Relaxed structures: Ti2RhPtCu2Al2

In Ti2RhPtCu2Al2, a fraction x of the Cu atoms was replaced by Ag. Every composition used one cell of 16 atoms with 4 of these sites, and the atoms and the lattice relaxed.

Ti2RhPtCu2Al2 (P-4m2), relaxed in PBEsol:
{"group": "P-4m2", "cell": {"a": 4.272, "c": 6.082}, "sites": [["Al", "2g", 0, 0.5, 0.2466], ["Cu", "1b", 0.5, 0.5, 0], ["Cu", "1d", 0, 0, 0.5], ["Pt", "1c", 0.5, 0.5, 0.5], ["Rh", "1a", 0, 0, 0], ["Ti", "2g", 0, 0.5, 0.7543]]}

Ti2RhPtCu2Al2 (P-4m2), relaxed in r2SCAN+SOC:
{"group": "P-4m2", "cell": {"a": 4.289, "c": 6.104}, "sites": [["Al", "2g", 0, 0.5, 0.2468], ["Cu", "1b", 0.5, 0.5, 0], ["Cu", "1d", 0, 0, 0.5], ["Pt", "1c", 0.5, 0.5, 0.5], ["Rh", "1a", 0, 0, 0], ["Ti", "2g", 0, 0.5, 0.754]]}

Ti2RhPtCu2Al2 (P-4m2), relaxed in HSE06:
{"group": "P-4m2", "cell": {"a": 4.292, "c": 6.105}, "sites": [["Al", "2g", 0, 0.5, 0.2463], ["Cu", "1b", 0.5, 0.5, 0], ["Cu", "1d", 0, 0, 0.5], ["Pt", "1c", 0.5, 0.5, 0.5], ["Rh", "1a", 0, 0, 0], ["Ti", "2g", 0, 0.5, 0.7546]]}

Ti4Rh2Pt2Cu3AgAl4 (I-42m), relaxed in PBEsol:
{"group": "I-42m", "cell": {"a": 6.1, "c": 12.218}, "sites": [["Ag", "2a", 0, 0, 0], ["Al", "8i", 0.2449, 0.2449, 0.6251], ["Cu", "2b", 0, 0, 0.5], ["Cu", "4d", 0, 0.5, 0.25], ["Pt", "4e", 0, 0, 0.2474], ["Rh", "4c", 0, 0.5, 0], ["Ti", "8i", 0.2442, 0.2442, 0.3747]]}

Ti4Rh2Pt2Cu3AgAl4 (I-42m), relaxed in r2SCAN+SOC:
{"group": "I-42m", "cell": {"a": 6.125, "c": 12.263}, "sites": [["Ag", "2a", 0, 0, 0], ["Al", "8i", 0.245, 0.245, 0.6253], ["Cu", "2b", 0, 0, 0.5], ["Cu", "4d", 0, 0.5, 0.25], ["Pt", "4e", 0, 0, 0.248], ["Rh", "4c", 0, 0.5, 0], ["Ti", "8i", 0.2445, 0.2445, 0.3745]]}

Ti4Rh2Pt2Cu3AgAl4 (I-42m), relaxed in HSE06:
{"group": "I-42m", "cell": {"a": 6.132, "c": 12.24}, "sites": [["Ag", "2a", 0, 0, 0], ["Al", "8i", 0.2448, 0.2448, 0.6253], ["Cu", "2b", 0, 0, 0.5], ["Cu", "4d", 0, 0.5, 0.25], ["Pt", "4e", 0, 0, 0.2478], ["Rh", "4c", 0, 0.5, 0], ["Ti", "8i", 0.2445, 0.2445, 0.3747]]}

Ti2RhPtCuAgAl2 (I-4), relaxed in PBEsol:
{"group": "I-4", "cell": {"a": 6.167, "c": 12.218}, "sites": [["Ag", "2a", 0, 0, 0], ["Ag", "2c", 0, 0.5, 0.25], ["Al", "8g", 0.2397, 0.2501, 0.6266], ["Cu", "2b", 0, 0, 0.5], ["Cu", "2d", 0, 0.5, 0.75], ["Pt", "4f", 0, 0.5, 0.0019], ["Rh", "4e", 0, 0, 0.2483], ["Ti", "8g", 0.2375, 0.7509, 0.6269]]}

Ti2RhPtCuAgAl2 (I-4), relaxed in r2SCAN+SOC:
{"group": "I-4", "cell": {"a": 6.193, "c": 12.274}, "sites": [["Ag", "2a", 0, 0, 0], ["Ag", "2c", 0, 0.5, 0.25], ["Al", "8g", 0.2396, 0.25, 0.6265], ["Cu", "2b", 0, 0, 0.5], ["Cu", "2d", 0, 0.5, 0.75], ["Pt", "4f", 0, 0.5, 0.0011], ["Rh", "4e", 0, 0, 0.249], ["Ti", "8g", 0.238, 0.7509, 0.6267]]}

Ti2RhPtCuAgAl2 (I-4), relaxed in HSE06:
{"group": "I-4", "cell": {"a": 6.189, "c": 12.285}, "sites": [["Ag", "2a", 0, 0, 0], ["Ag", "2c", 0, 0.5, 0.25], ["Al", "8g", 0.2396, 0.2497, 0.627], ["Cu", "2b", 0, 0, 0.5], ["Cu", "2d", 0, 0.5, 0.75], ["Pt", "4f", 0, 0.5, 0.5], ["Rh", "4e", 0, 0, 0.249], ["Ti", "8g", 0.2385, 0.7512, 0.6273]]}

Ti4Rh2Pt2CuAg3Al4 (I-42m), relaxed in PBEsol:
{"group": "I-42m", "cell": {"a": 6.198, "c": 12.371}, "sites": [["Ag", "2a", 0, 0, 0], ["Ag", "4d", 0, 0.5, 0.25], ["Al", "8i", 0.2449, 0.2449, 0.6247], ["Cu", "2b", 0, 0, 0.5], ["Pt", "4c", 0, 0.5, 0], ["Rh", "4e", 0, 0, 0.249], ["Ti", "8i", 0.2427, 0.2427, 0.3761]]}

Ti4Rh2Pt2CuAg3Al4 (I-42m), relaxed in r2SCAN+SOC:
{"group": "I-42m", "cell": {"a": 6.227, "c": 12.426}, "sites": [["Ag", "2a", 0, 0, 0], ["Ag", "4d", 0, 0.5, 0.25], ["Al", "8i", 0.2448, 0.2448, 0.6245], ["Cu", "2b", 0, 0, 0.5], ["Pt", "4c", 0, 0.5, 0], ["Rh", "4e", 0, 0, 0.2501], ["Ti", "8i", 0.2431, 0.2431, 0.3762]]}

Ti4Rh2Pt2CuAg3Al4 (I-42m), relaxed in HSE06:
{"group": "I-42m", "cell": {"a": 6.214, "c": 12.466}, "sites": [["Ag", "2a", 0, 0, 0], ["Ag", "4d", 0, 0.5, 0.25], ["Al", "8i", 0.2449, 0.2449, 0.6246], ["Cu", "2b", 0, 0, 0.5], ["Pt", "4c", 0, 0.5, 0], ["Rh", "4e", 0, 0, 0.2513], ["Ti", "8i", 0.2435, 0.2435, 0.3755]]}

Ti2RhPtAg2Al2 (P-4m2), relaxed in r2SCAN:
{"group": "P-4m2", "cell": {"a": 4.427, "c": 6.284}, "sites": [["Ag", "1b", 0.5, 0.5, 0], ["Ag", "1d", 0, 0, 0.5], ["Al", "2g", 0, 0.5, 0.247], ["Pt", "1c", 0.5, 0.5, 0.5], ["Rh", "1a", 0, 0, 0], ["Ti", "2g", 0, 0.5, 0.7533]]}

Ti2RhPtAg2Al2 (P-4m2), relaxed in PBEsol:
{"group": "P-4m2", "cell": {"a": 4.403, "c": 6.257}, "sites": [["Ag", "1b", 0.5, 0.5, 0], ["Ag", "1d", 0, 0, 0.5], ["Al", "2g", 0, 0.5, 0.2469], ["Pt", "1c", 0.5, 0.5, 0.5], ["Rh", "1a", 0, 0, 0], ["Ti", "2g", 0, 0.5, 0.7534]]}

Ti2RhPtAg2Al2 (P-4m2), relaxed in r2SCAN+SOC:
{"group": "P-4m2", "cell": {"a": 4.424, "c": 6.288}, "sites": [["Ag", "1b", 0.5, 0.5, 0], ["Ag", "1d", 0, 0, 0.5], ["Al", "2g", 0, 0.5, 0.2471], ["Pt", "1c", 0.5, 0.5, 0.5], ["Rh", "1a", 0, 0, 0], ["Ti", "2g", 0, 0.5, 0.7529]]}

Ti2RhPtAg2Al2 (P-4m2), relaxed in HSE06:
{"group": "P-4m2", "cell": {"a": 4.425, "c": 6.274}, "sites": [["Ag", "1b", 0.5, 0.5, 0], ["Ag", "1d", 0, 0, 0.5], ["Al", "2g", 0, 0.5, 0.2465], ["Pt", "1c", 0.5, 0.5, 0.5], ["Rh", "1a", 0, 0, 0], ["Ti", "2g", 0, 0.5, 0.7538]]}
